Orthorhombic CaMg2CdTe3Se from first principles

CaMg2CdTe3Se was built from CaMg2MnSe4 (I4/mmm) by replacing Mn by Cd, then replacing 75% of the Se by Te in an ordered pattern.

How was it computed?
We optimised the atoms and lattice with plane-wave PBEsol in VASP, keeping the symmetry. For comparison we relaxed it with the hybrid HSE06 (VASP) and the machine-learned potential PET-MAD-S 1.6.

Computing times, on virtual CPUs of a shared Intel Xeon server
Method | k-points | One run
PBEsol (VASP) | 6×6×6 | not given
r2SCAN (GPAW) | 6×6×6 | 6.7 min on 8 CPUs
rMS-RPBEl (VASP) | 6×6×6 | not given
r2SCANh (VASP) | 3×3×3 | not given
HSE06 (VASP) | 3×3×3 | not given
PET-MAD-S 1.6 | n/a | under 1 s on 1 CPU
One run is the wall time to compute the 8-atom cell from scratch, at fixed geometry with those k-points, plus any analysis of its bands, orbitals and charges, which differs between methods. Semilocal runs correct the energies, forces and stresses of r2SCANh (VASP) and HSE06 (VASP) for a coarse k-mesh, and a single run's time leaves them out.

A machine-learned potential finds that this structure, once disturbed, distorts and gains at least 8 meV per atom. Spin-orbit coupling is left out of the properties listed below, though the crystal holds Te. The HSE06 k-mesh is coarse, which can put its gap about 0.05 eV off.

What does the calculation predict?
Band gap (eV): PBEsol gives 0.39, HSE06 gives 0.99
Formation energy (eV/atom): PBEsol gives −0.930, HSE06 gives −1.076, PET-MAD-S 1.6 gives −1.137
Volume per atom (Å³): PBEsol gives 26.41, HSE06 gives 27.01, PET-MAD-S 1.6 gives 27.15
Bulk modulus (GPa): PBEsol gives 51, PET-MAD-S 1.6 gives 48
Harmonic-mean electron mass (m_e): PBEsol gives 0.224, HSE06 gives 0.226

In PBEsol the gap is indirect; the valence edge is mainly Te p; the conduction edge is mainly Mg s.

What is known of its stability?
At 0 K, PBEsol finds it unstable, with imaginary vibration at the zone centre (down to 46i cm⁻¹).

Where are the atoms?
data_CaMg2CdTe3Se
_symmetry_space_group_name_H-M 'Immm'
_symmetry_Int_Tables_number 71
_cell_length_a 5.885
_cell_length_b 6.035
_cell_length_c 11.895
_cell_angle_alpha 90
_cell_angle_beta 90
_cell_angle_gamma 90
loop_
_atom_site_label
_atom_site_fract_x
_atom_site_fract_y
_atom_site_fract_z
Mg1 0.5 0 0.231
Ca1 0 0 0
Cd1 0 0 0.5
Se1 0.5 0 0
Te1 0 0.5 0
Te2 0 0 0.2584